Relaxed structures: Pb2HfTiO6

Biaxial strain was applied to Pb2HfTiO6 in the (001) plane. Positive strain is tensile. Indices refer to the conventional cell of the ordered crystal (Pmm2). On the tetragonal axes of the simpler crystal in which Ti and Hf aren't told apart, (001) is of the type {001}. The atoms and the rest of the lattice relaxed, so that the only stress is the imposed one.

Pb2HfTiO6 (Pmm2), -1% biaxial strain in the (001) plane, relaxed in PBEsol:
{"group": "Pmm2", "cell": {"a": 3.973, "b": 7.851, "c": 4.281}, "sites": [["Hf", "1d", 0.5, 0.5, 0.4894], ["O", "1a", 0, 0, 0.5629], ["O", "1b", 0, 0.5, 0.5769], ["O", "1c", 0.5, 0, 0.0656], ["O", "1d", 0.5, 0.5, 0.0304], ["O", "2h", 0.5, 0.2396, 0.5714], ["Pb", "2g", 0, 0.2419, 0.9346], ["Ti", "1c", 0.5, 0, 0.4767]]}

Pb2HfTiO6 (Pmm2), -0.5% biaxial strain in the (001) plane, relaxed in PBEsol:
{"group": "Pmm2", "cell": {"a": 3.993, "b": 7.891, "c": 4.244}, "sites": [["Hf", "1d", 0.5, 0.5, 0.4935], ["O", "1a", 0, 0, 0.5625], ["O", "1b", 0, 0.5, 0.5746], ["O", "1c", 0.5, 0, 0.0637], ["O", "1d", 0.5, 0.5, 0.0296], ["O", "2h", 0.5, 0.2395, 0.57], ["Pb", "2g", 0, 0.2417, 0.9357], ["Ti", "1c", 0.5, 0, 0.4787]]}

Pb2HfTiO6 (Pmm2), +0.5% biaxial strain in the (001) plane, relaxed in PBEsol:
{"group": "Pmm2", "cell": {"a": 4.033, "b": 7.97, "c": 4.186}, "sites": [["Hf", "1d", 0.5, 0.5, 0.5008], ["O", "1a", 0, 0, 0.5622], ["O", "1b", 0, 0.5, 0.5702], ["O", "1c", 0.5, 0, 0.0612], ["O", "1d", 0.5, 0.5, 0.0289], ["O", "2h", 0.5, 0.2392, 0.5678], ["Pb", "2g", 0, 0.2412, 0.9363], ["Ti", "1c", 0.5, 0, 0.4824]]}

Pb2HfTiO6 (Pmm2), +1% biaxial strain in the (001) plane, relaxed in PBEsol (doubtful):
{"group": "Pmm2", "cell": {"a": 4.053, "b": 8.01, "c": 4.162}, "sites": [["Hf", "1d", 0.5, 0.5, 0.5039], ["O", "1a", 0, 0, 0.5622], ["O", "1b", 0, 0.5, 0.5683], ["O", "1c", 0.5, 0, 0.0604], ["O", "1d", 0.5, 0.5, 0.029], ["O", "2h", 0.5, 0.2391, 0.567], ["Pb", "2g", 0, 0.241, 0.936], ["Ti", "1c", 0.5, 0, 0.4841]]}

Pb2HfTiO6 (Pmm2), +1% biaxial strain in the (001) plane, other dimensions held, relaxed in PBEsol:
{"group": "Pmm2", "cell": {"a": 4.053, "b": 8.01, "c": 4.213}, "sites": [["Hf", "1d", 0.5, 0.5, 0.5004], ["O", "1a", 0, 0, 0.5643], ["O", "1b", 0, 0.5, 0.57], ["O", "1c", 0.5, 0, 0.0654], ["O", "1d", 0.5, 0.5, 0.031], ["O", "2h", 0.5, 0.2393, 0.5688], ["Pb", "2g", 0, 0.2414, 0.9315], ["Ti", "1c", 0.5, 0, 0.4823]]}
